Orthorhombic NiPtSn8 from first principles

This crystal was modelled from PdSn4 (Ccce) by replacing 50% of the Pd by Ni in an ordered pattern, then replacing Pd by Pt.

The geometry is from r2SCAN (VASP, 450 eV cutoff) under symmetry constraints. Values from PBEsol (VASP) and the machine-learned potential SevenNet-0 follow a separate relaxation.

Computing times, on virtual CPUs of a shared Intel Xeon server
Method | k-points | One run
r2SCAN (VASP) | 6×6×5 | not given
r2SCAN (GPAW) | 6×6×5 | 5.9 min on 8 CPUs
PBEsol (VASP) | 6×6×5 | not given
MGGAC (VASP) | 6×6×5 | not given
LAK (VASP) | 6×6×5 | not given
HSE06 (VASP) | 6×6×6 | not given
SevenNet-0 | n/a | under 1 s on 1 CPU
PBEsol+DMFT (w2dynamics) | 6×6×6 | not given
One run is the wall time to compute the 10-atom cell from scratch, at fixed geometry with those k-points, plus any analysis of its bands, orbitals and charges, which differs between methods. HSE06 (VASP) takes its exact exchange from every second k-point along each axis. DMFT's k-points and times are for primitive cells, which can have fewer atoms, and one run covers its bands and all the iterations of its loop.

The properties listed below are for a state with no moment on Ni. The density of states is a broadened average over interpolated bands, and can be 20% or more from the value at the Fermi level itself. The k-mesh alone can make changes of about 3% in the density of states, so its trend here is hardly resolved.

{"space_group": "C222 (No. 21)", "abc_angstrom": [6.365, 11.538, 6.365], "angles": [90, 90, 90], "sites": [["Ni", "2d", 0, 0, 0.5], ["Pt", "2b", 0, 0.5, 0], ["Sn", "8l", 0.1669, 0.1259, 0.1777], ["Sn", "8l", 0.3197, 0.124, 0.6654]]}

At 0 K, SevenNet-0 finds no imaginary vibration in a supercell of 80 atoms.

Formation energy (eV/atom): r2SCAN gives −0.110, PBEsol gives −0.248, SevenNet-0 gives −0.231
Volume per atom (Å³): r2SCAN gives 23.37, PBEsol gives 22.84, SevenNet-0 gives 24.00
Bulk modulus (GPa): SevenNet-0 gives 56
Density of states at E_F (states/eV per atom): r2SCAN gives 0.36, PBEsol gives 0.37

It has no band gap in r2SCAN. It has none in HSE06 either. Dynamical mean-field theory (PBEsol+DMFT in w2dynamics; U = 8.5 eV and J = 0.93 eV on Ni d) describes the paramagnet at 600 K. Such results depend on U and J. The paramagnet is a Fermi liquid. It has a mass enhancement of 1.0 and no large unscreened d moment.